NbFeNiSi2 (I-4m2)

This crystal was derived from ZrFeNiSi2 (I-4m2) by replacing Zr by Nb.

Structure relaxed by r2SCAN in our DFT code. Also run on that structure: RPA@r2SCAN (VASP). Relaxed separately: the hybrid HSE06 (our DFT code) and PBEsol (our DFT code).

Computing times, on virtual CPUs of a shared Intel Xeon server
Method | k-points | One run
r2SCAN (our DFT code) | 10×10×10 | 89 s on 1 CPU
PBEsol (our DFT code) | 10×10×10 | 63 s on 1 CPU
r2SCAN+rVV10 (our DFT code) | 10×10×10 | 58 s on 1 CPU
HSE06 (our DFT code) | 8×8×8 | 56 s on 4 CPUs
RPA@r2SCAN (VASP) | n/a | not given
One run is the wall time to compute the 5-atom cell from scratch, at fixed geometry with those k-points, plus any analysis of its bands, orbitals and charges, which differs between methods. The RPA's time for a cell covers about twenty starts of its program, on the primitive cell and several k-meshes, which count as one run.

The properties listed below are for a state with no moment on Fe or Ni. The RPA's numerical error is about 5 meV per atom in a crystal with a clear gap and 15 in one without, or at times three times that, so it doesn't resolve smaller differences. Its formation energies count from magnetic elements whose own energies can be 0.1 to 0.2 eV per atom off. HSE06 tends to make a metal's bands too wide and its moments too large, so a GGA is often nearer to measurement. The density of states is a broadened average over interpolated bands, and can be 20% or more from the value at the Fermi level itself.

The crystal is tetragonal, I-4m2 (No. 119), with a = 3.603 Å, c = 9.814 Å. Its sites are Si 4e (0, 0, 0.382); Fe 2c (0, 1/2, 1/4); Ni 2d (1/2, 0, 1/4); Nb 2a (0, 0, 0).

Property | Method and value
Formation energy (eV/atom) | r2SCAN gives −0.403, HSE06 gives −0.286, PBEsol gives −0.564, RPA@r2SCAN gives −0.382
Volume per atom (Å³) | r2SCAN gives 12.74, HSE06 gives 12.58, PBEsol gives 12.65
Bulk modulus (GPa) | HSE06 gives 223, PBEsol gives 216
Density of states at E_F (states/eV per atom) | r2SCAN gives 0.52, HSE06 gives 0.38, PBEsol gives 0.58
Shear modulus (GPa) | HSE06 gives 116, PBEsol gives 103
Debye temperature from elasticity (K) | HSE06 gives 583, PBEsol gives 550
Highest phonon at Γ (cm⁻¹) | r2SCAN gives 554, HSE06 gives 555, PBEsol gives 554

It has no band gap in r2SCAN, and the states at the Fermi level are mainly Nb d and Fe d. It has none in HSE06 either.

At 0 K, r2SCAN finds no imaginary vibration at the zone centre.